Relaxed structures: La2FeAlO6

One point defect at a time was put into La2FeAlO6: Al vacancy; Fe-on-La antisite. The perfect cell has 40 atoms. Its lattice was held, and the atoms relaxed.

A neutral Al vacancy in La2FeAlO6 (R-3), 40-atom cell, spin-polarized, not the ground state, relaxed in PBE:
{"group": "R-3", "cell": {"a": 11.074, "c": 13.366}, "sites": [["Al", "9d", 0, 0.5, 0.5], ["Fe", "3a", 0, 0, 0], ["Fe", "9e", 0, 0.5, 0], ["La", "6c", 0, 0, 0.2538], ["La", "18f", 0.0064, 0.5014, 0.2493], ["O", "18f", 0.0038, 0.7843, 0.7526], ["O", "18f", 0.0077, 0.2859, 0.749], ["O", "18f", 0.0506, 0.1718, 0.9137], ["O", "18f", 0.0687, 0.8845, 0.4121]]}

A neutral Fe-on-La antisite in La2FeAlO6 (R-3), 40-atom cell, spin-polarized, not the ground state, relaxed in PBE:
{"group": "R3", "cell": {"a": 11.074, "c": 13.366}, "sites": [["Al", "3a", 0, 0, 0.495], ["Al", "9b", 0.0094, 0.502, 0.5006], ["Fe", "3a", 0, 0, 0.7042], ["Fe", "3a", 0, 0, 0.9937], ["Fe", "9b", 0.168, 0.3372, 0.3353], ["La", "3a", 0, 0, 0.2494], ["La", "9b", 0.0058, 0.5013, 0.7515], ["La", "9b", 0.1664, 0.3372, 0.5852], ["O", "9b", 0.0117, 0.8225, 0.7475], ["O", "9b", 0.0442, 0.8815, 0.416], ["O", "9b", 0.0468, 0.6699, 0.9108], ["O", "9b", 0.0504, 0.3798, 0.4252], ["O", "9b", 0.0604, 0.1799, 0.9279], ["O", "9b", 0.1144, 0.4455, 0.9164], ["O", "9b", 0.1551, 0.043, 0.5825], ["O", "9b", 0.1803, 0.1183, 0.0869]]}
